Relaxed structures: Y2Ni4CuAs3

One point defect at a time was put into Y2Ni4CuAs3: As vacancy (4-fold site); Ni-on-As antisite (5-fold site). The perfect cell has 30 atoms. Its lattice was held, and the atoms relaxed.

A neutral As vacancy (4-fold site) in Y2Ni4CuAs3 (P-4m2), 30-atom cell, relaxed in r2SCAN:
{"group": "C222", "cell": {"a": 5.686, "b": 17.057, "c": 9.504}, "sites": [["As", "4h", 0, 0.333, 0.5], ["As", "4k", 0.25, 0.25, 0.1306], ["As", "8l", 0.2486, 0.0819, 0.8613], ["Cu", "2c", 0, 0.5, 0.5], ["Cu", "4h", 0, 0.1659, 0.5], ["Ni", "2a", 0, 0, 0], ["Ni", "2b", 0, 0.5, 0], ["Ni", "4g", 0, 0.1638, 0], ["Ni", "4g", 0, 0.3375, 0], ["Ni", "4k", 0.25, 0.25, 0.373], ["Ni", "8l", 0.2471, 0.0821, 0.621], ["Y", "4k", 0.25, 0.25, 0.7516], ["Y", "8l", 0.2461, 0.0826, 0.2526]]}

A neutral As vacancy (4-fold site) in Y2Ni4CuAs3 (P-4m2), 30-atom cell, relaxed in PBEsol:
{"group": "C222", "cell": {"a": 5.643, "b": 16.929, "c": 9.46}, "sites": [["As", "4h", 0, 0.3339, 0.5], ["As", "4k", 0.25, 0.25, 0.1291], ["As", "8l", 0.2484, 0.0818, 0.8604], ["Cu", "2c", 0, 0.5, 0.5], ["Cu", "4h", 0, 0.168, 0.5], ["Ni", "2a", 0, 0, 0], ["Ni", "2b", 0, 0.5, 0], ["Ni", "4g", 0, 0.1633, 0], ["Ni", "4g", 0, 0.3379, 0], ["Ni", "4k", 0.25, 0.25, 0.3706], ["Ni", "8l", 0.2386, 0.0803, 0.6193], ["Y", "4k", 0.25, 0.25, 0.7517], ["Y", "8l", 0.2474, 0.0828, 0.2529]]}

A neutral As vacancy (4-fold site) in Y2Ni4CuAs3 (P-4m2), 30-atom cell, relaxed in r2SCAN+rVV10:
{"group": "C222", "cell": {"a": 5.666, "b": 16.999, "c": 9.474}, "sites": [["As", "4h", 0, 0.3333, 0.5], ["As", "4k", 0.25, 0.25, 0.1299], ["As", "8l", 0.2485, 0.0818, 0.8605], ["Cu", "2c", 0, 0.5, 0.5], ["Cu", "4h", 0, 0.1669, 0.5], ["Ni", "2a", 0, 0, 0], ["Ni", "2b", 0, 0.5, 0], ["Ni", "4g", 0, 0.1634, 0], ["Ni", "4g", 0, 0.3379, 0], ["Ni", "4k", 0.25, 0.25, 0.3722], ["Ni", "8l", 0.2428, 0.0812, 0.6193], ["Y", "4k", 0.25, 0.25, 0.7517], ["Y", "8l", 0.2466, 0.0827, 0.2531]]}

A neutral Ni-on-As antisite (5-fold site) in Y2Ni4CuAs3 (P-4m2), 30-atom cell, relaxed in r2SCAN:
30
Lattice="-4.0204 -4.0204 0 -8.0409 4.0204 0 0 0 -9.5042" pbc="T T T"
Ni -6.031 -2.01 -9.493
Ni -4.02 0 -9.488
As -10.051 0 -8.262
As -6.033 0.003 -8.229
As -2.008 -0.003 -8.229
Y -4.026 -2.008 -7.127
Y -8.041 2.01 -7.134
Y -4.015 2.008 -7.127
Ni -10.051 0 -5.982
Ni -6.038 0.013 -5.939
Ni -2.003 -0.013 -5.939
As -4.007 -3.997 -4.759
Cu -6.031 -2.01 -4.754
Cu -2.032 -2.033 -4.753
As -8.054 -0.024 -4.759
As -4.02 0 -4.751
Cu -6.009 2.033 -4.753
Ni -8.041 2.01 -3.613
Ni -4.031 -1.996 -3.536
Ni -4.009 1.996 -3.536
Y -6.078 0.047 -2.357
Y -1.963 -0.047 -2.357
Y -10.051 0 -2.322
As -4.026 -1.994 -1.255
Ni -8.041 2.01 -1.333
As -4.014 1.994 -1.255
Ni -8.039 0.035 -0.007
Ni -10.038 2.012 -0.001
Ni -6.043 2.008 -0.001
Ni -8.042 3.985 -0.007

A neutral Ni-on-As antisite (5-fold site) in Y2Ni4CuAs3 (P-4m2), 30-atom cell, relaxed in PBEsol:
30
Lattice="-3.9902 -3.9902 0 -7.9804 3.9902 0 0 0 -9.4603" pbc="T T T"
Ni -5.985 -1.995 -9.444
Ni -3.99 0 -9.441
As -9.975 0 -8.221
As -5.99 0.006 -8.193
As -1.99 -0.006 -8.193
Y -3.996 -1.992 -7.098
Y -7.98 1.995 -7.091
Y -3.984 1.992 -7.098
Ni -9.975 0 -5.962
Ni -5.992 0.013 -5.922
Ni -1.989 -0.013 -5.922
As -3.978 -3.958 -4.738
Cu -5.985 -1.995 -4.734
Cu -2.03 -2.016 -4.73
As -7.992 -0.032 -4.738
As -3.99 0 -4.728
Cu -5.95 2.016 -4.73
Ni -7.98 1.995 -3.611
Ni -4.008 -1.978 -3.5
Ni -3.972 1.978 -3.5
Y -9.975 0 -2.32
Y -6.029 0.045 -2.346
Y -1.951 -0.046 -2.346
Ni -7.98 1.995 -1.349
As -3.994 -1.983 -1.239
As -3.986 1.983 -1.239
Ni -7.981 0.037 -0.006
Ni -9.955 1.994 -0.001
Ni -6.005 1.996 -0.001
Ni -7.98 3.953 -0.006

A neutral Ni-on-As antisite (5-fold site) in Y2Ni4CuAs3 (P-4m2), 30-atom cell, relaxed in r2SCAN+rVV10:
30
Lattice="-4.0067 -4.0067 0 -8.0135 4.0067 0 0 0 -9.4735" pbc="T T T"
Ni -6.01 -2.003 -9.462
Ni -4.007 0 -9.457
As -10.017 0 -8.234
As -6.012 0.003 -8.202
As -2.001 -0.003 -8.202
Y -4.012 -2.001 -7.104
Y -8.013 2.003 -7.108
Y -4.002 2.001 -7.104
Ni -10.017 0 -5.963
Ni -6.018 0.014 -5.921
Ni -1.996 -0.014 -5.921
As -3.994 -3.983 -4.743
Cu -6.01 -2.003 -4.739
Cu -2.026 -2.025 -4.736
As -8.026 -0.024 -4.743
As -4.007 0 -4.736
Cu -5.988 2.025 -4.736
Ni -8.013 2.003 -3.6
Ni -4.019 -1.989 -3.523
Ni -3.995 1.989 -3.523
Y -6.055 0.045 -2.351
Y -1.958 -0.045 -2.351
Y -10.017 0 -2.318
As -4.013 -1.988 -1.251
Ni -8.013 2.003 -1.331
As -4.001 1.988 -1.251
Ni -8.012 0.037 -0.008
Ni -10.002 2.005 -0.002
Ni -6.025 2.001 -0.002
Ni -8.015 3.97 -0.008
